Relaxed structures: SrPbFeNbO6

In SrPbFeNbO6, every Nb atom was replaced by Ta or Bi. Each began in the structure of SrPbFeNbO6, and the atoms and the lattice relaxed within its symmetry.

SrPbFeNbO6 (F-43m), spin-polarized, not the ground state, relaxed in r2SCAN (our DFT code):
{"group": "F-43m", "cell": {"a": 7.977}, "sites": [["Fe", "4a", 0, 0, 0], ["Nb", "4b", 0, 0, 0.5], ["O", "24f", 0, 0, 0.2517], ["Pb", "4d", 0.25, 0.25, 0.75], ["Sr", "4c", 0.25, 0.25, 0.25]]}

SrPbFeNbO6 (F-43m), spin-polarized, not the ground state, relaxed in PBEsol (our DFT code):
{"group": "F-43m", "cell": {"a": 7.931}, "sites": [["Fe", "4a", 0, 0, 0], ["Nb", "4b", 0, 0, 0.5], ["O", "24f", 0, 0, 0.2508], ["Pb", "4d", 0.25, 0.25, 0.75], ["Sr", "4c", 0.25, 0.25, 0.25]]}

SrPbFeNbO6 (F-43m), spin-polarized, not the ground state, relaxed in PBEsol+U (VASP):
{"group": "F-43m", "cell": {"a": 7.925}, "sites": [["Fe", "4a", 0, 0, 0], ["Nb", "4b", 0, 0, 0.5], ["O", "24f", 0, 0, 0.2508], ["Pb", "4d", 0.25, 0.25, 0.75], ["Sr", "4c", 0.25, 0.25, 0.25]]}

SrPbFeNbO6 (F-43m), spin-polarized, not the ground state, relaxed in OFR2 (VASP):
{"group": "F-43m", "cell": {"a": 7.953}, "sites": [["Fe", "4a", 0, 0, 0], ["Nb", "4b", 0, 0, 0.5], ["O", "24f", 0, 0, 0.2514], ["Pb", "4d", 0.25, 0.25, 0.75], ["Sr", "4c", 0.25, 0.25, 0.25]]}

SrPbFeNbO6 (F-43m), spin-polarized, not the ground state, relaxed in SCAN (VASP):
{"group": "F-43m", "cell": {"a": 7.961}, "sites": [["Fe", "4a", 0, 0, 0], ["Nb", "4b", 0, 0, 0.5], ["O", "24f", 0, 0, 0.2515], ["Pb", "4d", 0.25, 0.25, 0.75], ["Sr", "4c", 0.25, 0.25, 0.25]]}

SrPbFeTaO6 (F-43m), spin-polarized, not the ground state, relaxed in PBEsol (our DFT code):
{"group": "F-43m", "cell": {"a": 7.947}, "sites": [["Fe", "4a", 0, 0, 0], ["O", "24f", 0, 0, 0.2513], ["Pb", "4d", 0.25, 0.25, 0.75], ["Sr", "4c", 0.25, 0.25, 0.25], ["Ta", "4b", 0, 0, 0.5]]}

SrPbFeTaO6 (F-43m), spin-polarized, not the ground state, relaxed in PBEsol+U (VASP):
{"group": "F-43m", "cell": {"a": 7.936}, "sites": [["Fe", "4a", 0, 0, 0], ["O", "24f", 0, 0, 0.2505], ["Pb", "4d", 0.25, 0.25, 0.75], ["Sr", "4c", 0.25, 0.25, 0.25], ["Ta", "4b", 0, 0, 0.5]]}

SrPbFeTaO6 (F-43m), spin-polarized, not the ground state, relaxed in OFR2 (VASP):
{"group": "F-43m", "cell": {"a": 7.963}, "sites": [["Fe", "4a", 0, 0, 0], ["O", "24f", 0, 0, 0.2512], ["Pb", "4d", 0.25, 0.25, 0.75], ["Sr", "4c", 0.25, 0.25, 0.25], ["Ta", "4b", 0, 0, 0.5]]}

SrPbFeTaO6 (F-43m), spin-polarized, not the ground state, relaxed in SCAN (VASP):
{"group": "F-43m", "cell": {"a": 7.962}, "sites": [["Fe", "4a", 0, 0, 0], ["O", "24f", 0, 0, 0.2516], ["Pb", "4d", 0.25, 0.25, 0.75], ["Sr", "4c", 0.25, 0.25, 0.25], ["Ta", "4b", 0, 0, 0.5]]}

SrPbFeTaO6 (F-43m), spin-polarized, not the ground state, relaxed in HSE06 (our DFT code):
{"group": "F-43m", "cell": {"a": 7.969}, "sites": [["Fe", "4a", 0, 0, 0], ["O", "24f", 0, 0, 0.2521], ["Pb", "4d", 0.25, 0.25, 0.75], ["Sr", "4c", 0.25, 0.25, 0.25], ["Ta", "4b", 0, 0, 0.5]]}

SrPbFeBiO6 (F-43m), spin-polarized, not the ground state, unstable to distortion according to a learned potential, relaxed in r2SCAN (our DFT code) (doubtful):
{"group": "F-43m", "cell": {"a": 8.153}, "sites": [["Bi", "4b", 0, 0, 0.5], ["Fe", "4a", 0, 0, 0], ["O", "24f", 0, 0, 0.2302], ["Pb", "4d", 0.25, 0.25, 0.75], ["Sr", "4c", 0.25, 0.25, 0.25]]}

SrPbFeBiO6 (F-43m), spin-polarized, not the ground state, unstable to distortion according to a learned potential, relaxed in PBEsol+U (VASP) (doubtful):
{"group": "F-43m", "cell": {"a": 8.096}, "sites": [["Bi", "4b", 0, 0, 0.5], ["Fe", "4a", 0, 0, 0], ["O", "24f", 0, 0, 0.2435], ["Pb", "4d", 0.25, 0.25, 0.75], ["Sr", "4c", 0.25, 0.25, 0.25]]}

SrPbFeBiO6 (F-43m), spin-polarized, not the ground state, unstable to distortion according to a learned potential, relaxed in OFR2 (VASP):
{"group": "F-43m", "cell": {"a": 8.138}, "sites": [["Bi", "4b", 0, 0, 0.5], ["Fe", "4a", 0, 0, 0], ["O", "24f", 0, 0, 0.229], ["Pb", "4d", 0.25, 0.25, 0.75], ["Sr", "4c", 0.25, 0.25, 0.25]]}

SrPbFeBiO6 (F-43m), spin-polarized, not the ground state, unstable to distortion according to a learned potential, relaxed in SCAN (VASP):
{"group": "F-43m", "cell": {"a": 8.15}, "sites": [["Bi", "4b", 0, 0, 0.5], ["Fe", "4a", 0, 0, 0], ["O", "24f", 0, 0, 0.2299], ["Pb", "4d", 0.25, 0.25, 0.75], ["Sr", "4c", 0.25, 0.25, 0.25]]}

SrPbFeBiO6 (F-43m), spin-polarized, not the ground state, unstable to distortion according to a learned potential, relaxed in HSE06 (our DFT code) (doubtful):
{"group": "F-43m", "cell": {"a": 8.104}, "sites": [["Bi", "4b", 0, 0, 0.5], ["Fe", "4a", 0, 0, 0], ["O", "24f", 0, 0, 0.246], ["Pb", "4d", 0.25, 0.25, 0.75], ["Sr", "4c", 0.25, 0.25, 0.25]]}

SrPbFeBiO6 (F-43m), held on the lattice of SrPbFeNbO6, spin-polarized, relaxed in r2SCAN (our DFT code):
{"group": "F-43m", "cell": {"a": 7.977}, "sites": [["Bi", "4b", 0, 0, 0.5], ["Fe", "4a", 0, 0, 0], ["O", "24f", 0, 0, 0.2436], ["Pb", "4d", 0.25, 0.25, 0.75], ["Sr", "4c", 0.25, 0.25, 0.25]]}

SrPbFeBiO6 (F-43m), held on the lattice of SrPbFeNbO6, spin-polarized, relaxed in PBEsol (our DFT code) (doubtful):
{"group": "F-43m", "cell": {"a": 7.931}, "sites": [["Bi", "4b", 0, 0, 0.5], ["Fe", "4a", 0, 0, 0], ["O", "24f", 0, 0, 0.2303], ["Pb", "4d", 0.25, 0.25, 0.75], ["Sr", "4c", 0.25, 0.25, 0.25]]}

SrPbFeBiO6 (F-43m), held on the lattice of SrPbFeNbO6, spin-polarized, relaxed in PBEsol+U (VASP):
{"group": "F-43m", "cell": {"a": 7.925}, "sites": [["Bi", "4b", 0, 0, 0.5], ["Fe", "4a", 0, 0, 0], ["O", "24f", 0, 0, 0.2428], ["Pb", "4d", 0.25, 0.25, 0.75], ["Sr", "4c", 0.25, 0.25, 0.25]]}

SrPbFeBiO6 (F-43m), held on the lattice of SrPbFeNbO6, spin-polarized, relaxed in OFR2 (VASP) (doubtful):
{"group": "F-43m", "cell": {"a": 7.953}, "sites": [["Bi", "4b", 0, 0, 0.5], ["Fe", "4a", 0, 0, 0], ["O", "24f", 0, 0, 0.2307], ["Pb", "4d", 0.25, 0.25, 0.75], ["Sr", "4c", 0.25, 0.25, 0.25]]}

SrPbFeBiO6 (F-43m), held on the lattice of SrPbFeNbO6, spin-polarized, relaxed in SCAN (VASP):
{"group": "F-43m", "cell": {"a": 7.961}, "sites": [["Bi", "4b", 0, 0, 0.5], ["Fe", "4a", 0, 0, 0], ["O", "24f", 0, 0, 0.2429], ["Pb", "4d", 0.25, 0.25, 0.75], ["Sr", "4c", 0.25, 0.25, 0.25]]}

SrPbFeBiO6 (F-43m), held on the lattice of SrPbFeNbO6, spin-polarized, relaxed in HSE06 (our DFT code):
{"group": "F-43m", "cell": {"a": 7.957}, "sites": [["Bi", "4b", 0, 0, 0.5], ["Fe", "4a", 0, 0, 0], ["O", "24f", 0, 0, 0.2453], ["Pb", "4d", 0.25, 0.25, 0.75], ["Sr", "4c", 0.25, 0.25, 0.25]]}
